Crystal record: Sr2CdAl7 (P-4m2)

This crystal was modelled from Sr2MgAl7 (P-4m2) by replacing Mg by Cd.

PBEsol: plane-wave DFT (GPAW), gave the structure
HSE06: hybrid DFT (VASP), relaxed for itself
MACE-MPA-0: machine-learned potential, relaxed for itself
r2SCAN: meta-GGA DFT (VASP), relaxed for itself

Computing times, on virtual CPUs of a shared Intel Xeon server
Method | k-points | One run
PBEsol (GPAW) | 8×8×3 | 1.9 min on 2 CPUs
r2SCAN (VASP) | 8×8×3 | not given
OFR2 (VASP) | 8×8×3 | not given
HSE06 (VASP) | 8×8×4 | not given
MACE-MPA-0 | n/a | under 1 s on 1 CPU
One run is the wall time to compute the 10-atom cell from scratch, at fixed geometry with those k-points, plus any analysis of its bands, orbitals and charges, which differs between methods. HSE06 (VASP) takes its exact exchange from every second k-point along each axis.

PBEsol: This metal's shear constants change too much with the k-mesh or smearing to give. HSE06 tends to make a metal's bands too wide and its moments too large, so a GGA is often nearer to measurement. The density of states is a broadened average over interpolated bands, and can be 20% or more from the value at the Fermi level itself.

The crystal is tetragonal (P-4m2). Its primitive cell in POSCAR format:
Sr2CdAl7
1.0
4.4126 0 0
0 4.4126 0
0 0 11.364
Cd Al Sr
1 7 2
Direct
0 0 0
0.5 0.5 0
0.5 0.5 0.5
0 0 0.5
0 0.5 0.6341
0.5 0 0.3659
0 0.5 0.862
0.5 0 0.138
0 0.5 0.2532
0.5 0 0.7468

Property | PBEsol | HSE06 | MACE-MPA-0 | r2SCAN
Formation energy (eV/atom) | −0.225 | −0.263 | −0.224 | −0.266
Volume per atom (Å³) | 22.13 | 22.62 | 22.60 | 22.56
Bulk modulus (GPa) | 57 | n/a | 52 | 57
Density of states at E_F (states/eV per atom) | 0.22 | 0.17 | n/a | 0.20
Highest phonon at Γ (cm⁻¹) | 372 | n/a | 325 | 368

It has no band gap in PBEsol. It has none in HSE06 either.

At 0 K, PBEsol finds no imaginary vibration at the zone centre.